Relaxed structures: NbMoSe4

Sheets with different numbers of (010) layers were taken from layered NbMoSe4, stacked as in the bulk. Indices refer to the conventional cell of the ordered crystal (Pmmn). On the hexagonal axes of the simpler crystal in which Nb and Mo aren't told apart, (010) is of the type {0001}. Each sheet stands free in vacuum, and its atoms and in-plane lattice relaxed.

A sheet of NbMoSe4 (Pmmn), 4 layers, relaxed in PBE+D3(BJ):
24
Lattice="5.8056 0 0 0 3.3514 0 0 0 35.1486" pbc="T T F"
Se 0.518 0 6.44
Se 3.371 1.676 6.505
Mo 2.392 0 8.167
Nb 5.372 1.676 8.16
Se 3.377 1.676 9.807
Se 0.511 0 9.862
Se 5.292 1.676 12.739
Se 2.434 0 12.789
Nb 0.443 0 14.441
Mo 3.407 1.676 14.44
Se 2.434 0 16.089
Se 5.292 1.676 16.14
Se 0.514 0 19.009
Se 3.371 1.676 19.059
Mo 2.398 0 20.708
Nb 5.362 1.676 20.708
Se 0.514 0 22.409
Se 3.371 1.676 22.36
Se 2.429 0 25.341
Se 5.294 1.676 25.286
Nb 0.434 0 26.989
Mo 3.414 1.676 26.981
Se 2.435 0 28.644
Se 5.288 1.676 28.708
